Relaxed structures: PbTiO3

A uniaxial stress strained PbTiO3 along [110]. Positive strain is tensile. The atoms and the rest of the lattice relaxed, so that the only stress is the imposed one.

PbTiO3 (P4mm), +1.5% uniaxial strain along [110], relaxed in PBEsol (VASP) (doubtful):
{"group": "Cmm2", "cell": {"a": 5.488, "b": 5.563, "c": 4.106}, "sites": [["O", "2b", 0, 0.5, 0.0073], ["O", "4c", 0.25, 0.25, 0.4993], ["Pb", "2a", 0, 0, 0.1112], ["Ti", "2b", 0, 0.5, 0.5731]]}

PbTiO3 (P4mm), +3% uniaxial strain along [110], relaxed in PBEsol (VASP) (doubtful):
{"group": "Cmm2", "cell": {"a": 5.486, "b": 5.645, "c": 4.051}, "sites": [["O", "2b", 0, 0.5, 0.0103], ["O", "4c", 0.25, 0.25, 0.5011], ["Pb", "2a", 0, 0, 0.1085], ["Ti", "2b", 0, 0.5, 0.5691]]}

PbTiO3 (P4mm), +4.5% uniaxial strain along [110], relaxed in PBEsol (VASP) (doubtful):
{"group": "Cmm2", "cell": {"a": 5.481, "b": 5.727, "c": 4.01}, "sites": [["O", "2b", 0, 0.5, 0.0123], ["O", "4c", 0.25, 0.25, 0.5023], ["Pb", "2a", 0, 0, 0.1074], ["Ti", "2b", 0, 0.5, 0.566]]}

PbTiO3 (P4mm), +4.5% uniaxial strain along [110], other dimensions held, relaxed in PBEsol (VASP) (doubtful):
{"group": "Cmm2", "cell": {"a": 5.48, "b": 5.727, "c": 4.191}, "sites": [["O", "2b", 0, 0.5, 0.9962], ["O", "4c", 0.25, 0.25, 0.4949], ["Pb", "2a", 0, 0, 0.1281], ["Ti", "2b", 0, 0.5, 0.576]]}
